Relaxed structures: BaSi4O9

In BaSi4O9, one O atom in 18 (2-fold site) was replaced by Ge or Br. All runs used one cell of 28 atoms, in which the atoms and the lattice relaxed.

BaSi4O9 (P-6c2), relaxed in HSE06:
{"group": "P-6c2", "cell": {"a": 6.509, "c": 9.376}, "sites": [["Ba", "2a", 0, 0, 0], ["O", "6k", 0.403, 0.1463, 0.75], ["O", "12l", 0.1103, 0.4397, 0.1071], ["Si", "2c", "1/3", "2/3", 0], ["Si", "6k", 0.4547, 0.0328, 0.25]]}

BaSi4O9 (P-6c2), relaxed in r2SCAN+D3(BJ):
{"group": "P-6c2", "cell": {"a": 6.492, "c": 9.358}, "sites": [["Ba", "2a", 0, 0, 0], ["O", "6k", 0.4016, 0.1448, 0.75], ["O", "12l", 0.1102, 0.4389, 0.1069], ["Si", "2c", "1/3", "2/3", 0], ["Si", "6k", 0.454, 0.0327, 0.25]]}

Ge substituting for O (2-fold site) in BaSi4O9 (P-6c2), 1 in 18, relaxed in HSE06:
28
Lattice="6.5649 -0.0871 -0.113 -3.3585 5.8631 0.2365 -0.1586 0.2895 9.3996" pbc="T T T"
O -0.7 5.063 0.98
O 1.52 4.02 1.094
O -0.553 2.559 1.277
Si 2.83 0.143 2.033
O 4.253 0.954 2.216
O 3.612 3.495 2.336
Ge 0.895 1.348 2.447
Si 4.88 2.456 2.394
Si 1.962 3.399 2.544
O -0.875 5.295 3.693
O 1.413 4.206 3.846
O -0.937 2.79 3.916
Si -0.174 4.133 4.801
Ba 6.348 0.109 4.916
O 0.466 5.498 5.768
O 0.57 2.906 5.884
O -1.634 4.171 5.862
Si 3.518 0.378 6.917
O 4.601 1.633 6.934
Si 4.458 3.265 7.04
O 2.021 1.077 7.062
O 2.835 3.605 7.147
Si 1.487 2.666 7.171
O 0.605 5.303 8.373
O -1.543 3.936 8.534
O 0.704 2.746 8.576
Ba 3.206 5.75 9.341
Si -0.059 4.092 9.486

Ge substituting for O (2-fold site) in BaSi4O9 (P-6c2), 1 in 18, relaxed in PBEsol:
28
Lattice="6.5636 -0.0824 -0.1131 -3.3539 5.8315 0.2482 -0.1579 0.3057 9.4286" pbc="T T T"
O -0.698 5.062 0.96
O 1.531 4.01 1.103
O -0.549 2.551 1.292
Si 2.823 0.163 2.024
O 4.269 0.941 2.235
Si 4.883 2.453 2.421
O 3.622 3.508 2.351
Ge 0.868 1.326 2.455
Si 1.962 3.376 2.565
O -0.898 5.266 3.696
O 1.418 4.197 3.876
O -0.935 2.758 3.961
Si -0.171 4.126 4.821
Ba 6.346 0.144 4.943
O 0.479 5.501 5.765
O 0.551 2.897 5.924
O -1.64 4.195 5.882
Si 3.522 0.384 6.928
O 4.619 1.638 6.949
O 2.014 1.07 7.091
Si 4.463 3.274 7.064
Si 1.484 2.667 7.213
O 2.831 3.621 7.179
O 0.64 5.263 8.386
O 0.703 2.712 8.633
O -1.544 3.935 8.575
Ba 3.222 5.733 9.375
Si -0.048 4.085 9.521

Ge substituting for O (2-fold site) in BaSi4O9 (P-6c2), 1 in 18, relaxed in r2SCAN:
28
Lattice="6.5732 -0.087 -0.1116 -3.3626 5.8554 0.2411 -0.1568 0.2977 9.3979" pbc="T T T"
O -0.695 5.07 0.971
O 1.52 4.012 1.101
O -0.563 2.565 1.279
Si 2.84 0.15 2.026
O 4.27 0.947 2.226
O 3.621 3.498 2.343
Ge 0.909 1.339 2.445
Si 4.888 2.455 2.403
Si 1.969 3.393 2.552
O -0.88 5.282 3.685
O -0.939 2.78 3.927
O 1.414 4.203 3.851
Si -0.175 4.132 4.804
Ba 6.364 0.126 4.924
O 0.462 5.505 5.76
O 0.567 2.909 5.894
O -1.637 4.176 5.863
Si 3.524 0.382 6.912
O 4.611 1.636 6.936
Si 4.462 3.269 7.043
O 2.024 1.077 7.065
Si 1.49 2.669 7.178
O 2.837 3.609 7.152
O 0.613 5.29 8.364
O -1.544 3.938 8.537
O 0.704 2.739 8.585
Ba 3.205 5.767 9.333
Si -0.059 4.094 9.488

Ge substituting for O (2-fold site) in BaSi4O9 (P-6c2), 1 in 18, relaxed in r2SCAN+D3(BJ):
28
Lattice="6.5578 -0.0858 -0.1124 -3.3539 5.831 0.2491 -0.1577 0.3094 9.3737" pbc="T T T"
O -0.692 5.062 0.958
O 1.517 4.001 1.109
O -0.558 2.559 1.286
Si 2.831 0.158 2.009
O 4.262 0.944 2.216
O 3.616 3.495 2.345
Ge 0.901 1.331 2.439
Si 4.877 2.449 2.404
Si 1.967 3.381 2.557
O -0.883 5.26 3.67
O -0.938 2.766 3.93
O 1.413 4.189 3.855
Si -0.175 4.123 4.795
Ba 6.351 0.137 4.918
O 0.457 5.501 5.738
O -1.638 4.176 5.85
O 0.557 2.908 5.893
Si 3.515 0.388 6.889
O 4.603 1.639 6.92
Si 4.451 3.268 7.028
O 2.017 1.078 7.051
O 2.828 3.609 7.139
Si 1.484 2.666 7.171
O 0.622 5.265 8.337
O -1.54 3.93 8.521
O 0.706 2.727 8.581
Ba 3.193 5.757 9.312
Si -0.058 4.088 9.47

Br substituting for O (2-fold site) in BaSi4O9 (P-6c2), 1 in 18, spin-polarized, relaxed in HSE06:
28
Lattice="6.5855 -0.1574 0 -3.4292 5.9507 0 0 0 9.4104" pbc="T T T"
O -0.8 2.59 0.988
O 1.426 3.996 0.954
O -0.826 5.099 0.997
O 4.36 0.732 2.353
Br 1.336 1.36 2.353
Si 4.937 2.289 2.353
O 3.626 3.233 2.353
Si 2.219 4.031 2.353
Si -0.46 5.848 2.353
O -0.8 2.59 3.718
O -0.826 5.099 3.708
O 1.426 3.996 3.752
Si -0.092 3.88 4.723
Ba 0.009 0.019 4.907
O 0.685 2.605 5.722
O -1.546 3.893 5.725
O 0.584 5.218 5.746
Si 3.623 0.11 7.058
O 2.109 0.842 7.058
O 4.673 1.395 7.058
Si 1.562 2.442 7.058
Si 4.508 3.032 7.058
O 2.891 3.388 7.058
O 0.685 2.605 8.393
O -1.546 3.893 8.391
O 0.584 5.218 8.369
Ba 0.009 0.019 9.209
Si -0.092 3.88 9.393

Br substituting for O (2-fold site) in BaSi4O9 (P-6c2), 1 in 18, spin-polarized, relaxed in r2SCAN:
28
Lattice="6.5848 -0.157 0 -3.4284 5.9535 0 0 0 9.4124" pbc="T T T"
O -0.802 2.588 0.986
O 1.427 3.997 0.954
O -0.831 5.1 0.997
O 4.359 0.729 2.353
Br 1.333 1.363 2.353
Si 4.935 2.288 2.353
O 3.626 3.237 2.353
Si 2.224 4.047 2.353
Si -0.465 5.852 2.353
O -0.802 2.588 3.721
O -0.831 5.1 3.709
O 1.427 3.997 3.752
Si -0.092 3.881 4.721
Ba 0.017 0.014 4.924
O 0.684 2.606 5.723
O -1.547 3.897 5.725
O 0.586 5.22 5.746
Si 3.625 0.11 7.059
O 2.109 0.842 7.059
O 4.679 1.397 7.059
Si 1.56 2.445 7.059
Si 4.508 3.035 7.059
O 2.889 3.395 7.059
O 0.684 2.606 8.396
O -1.547 3.897 8.393
O 0.586 5.22 8.372
Ba 0.017 0.014 9.195
Si -0.092 3.881 9.398

Br substituting for O (2-fold site) in BaSi4O9 (P-6c2), 1 in 18, spin-polarized, relaxed in r2SCAN+D3(BJ):
28
Lattice="6.5645 -0.1561 0 -3.4176 5.9335 0 0 0 9.3924" pbc="T T T"
O -0.8 2.575 0.98
O 1.424 3.986 0.951
O -0.835 5.084 0.993
O 4.35 0.718 2.348
Br 1.327 1.365 2.348
Si 4.921 2.276 2.348
O 3.617 3.226 2.348
Si 2.222 4.041 2.348
Si -0.468 5.834 2.348
O -0.8 2.575 3.716
O 1.424 3.986 3.745
O -0.835 5.084 3.703
Si -0.091 3.868 4.71
Ba 0.022 0.011 4.916
O 0.679 2.594 5.709
O -1.545 3.889 5.712
O 0.589 5.202 5.732
Si 3.617 0.109 7.044
O 2.101 0.836 7.044
O 4.67 1.393 7.044
Si 1.554 2.436 7.044
Si 4.493 3.028 7.044
O 2.876 3.391 7.044
O 0.679 2.594 8.38
O -1.545 3.889 8.377
O 0.589 5.202 8.356
Ba 0.022 0.011 9.173
Si -0.091 3.868 9.378
